Relaxed structures: ZrS2

Sheets with different numbers of (0001) layers were taken from layered ZrS2, stacked as in the bulk. Each sheet stands free in vacuum, and its atoms and in-plane lattice relaxed.

A sheet of ZrS2 (P-3m1), 1 layer, relaxed in PBE+D3(BJ) (VASP):
3
Lattice="3.6468 0 0 -1.8234 3.1582 0 0 0 15.923" pbc="T T F"
S 0 2.105 6.501
Zr 0 0 7.961
S 1.823 1.053 9.422

A sheet of ZrS2 (P-3m1), 2 layers, relaxed in PBE+D3(BJ) (VASP):
6
Lattice="3.6403 0 0 -1.8201 3.1526 0 0 0 21.6396" pbc="T T F"
S 0 2.102 6.485
Zr 0 0 7.948
S 1.82 1.051 9.408
S 0 2.102 12.232
Zr 0 0 13.692
S 1.82 1.051 15.154

A sheet of ZrS2 (P-3m1), 3 layers, relaxed in PBE+D3(BJ) (VASP):
9
Lattice="3.638 0 0 -1.819 3.1506 0 0 0 27.3563" pbc="T T F"
S 0 2.1 6.483
Zr 0 0 7.947
S 1.819 1.05 9.407
S 0 2.1 12.218
Zr 0 0 13.678
S 1.819 1.05 15.138
S 0 2.1 17.949
Zr 0 0 19.409
S 1.819 1.05 20.873

A sheet of ZrS2 (P-3m1), 5 layers, relaxed in PBE+D3(BJ) (VASP):
15
Lattice="3.6363 0 0 -1.8181 3.1491 0 0 0 38.7897" pbc="T T F"
S 0 2.099 6.488
Zr 0 0 7.952
S 1.818 1.05 9.414
S 0 2.099 12.221
Zr 0 0 13.681
S 1.818 1.05 15.141
S 0 2.099 17.935
Zr 0 0 19.395
S 1.818 1.05 20.855
S 0 2.099 23.648
Zr 0 0 25.109
S 1.818 1.05 26.569
S 0 2.099 29.376
Zr 0 0 30.837
S 1.818 1.05 32.302
